Relaxed structures: GeSe

Biaxial strain was applied to a sheet of GeSe in its plane. Positive strain is tensile. Only the atoms relaxed in the strained cells.

A sheet of GeSe, -3% biaxial strain in its plane, relaxed in PBEsol (GPAW):
4
Lattice="3.8236 0 0 0 3.9286 0 0 0 15.7833" pbc="T T F"
Se 0.956 1.79 6.532
Ge 2.868 3.634 6.736
Ge 0.956 1.67 9.047
Se 2.868 3.754 9.251
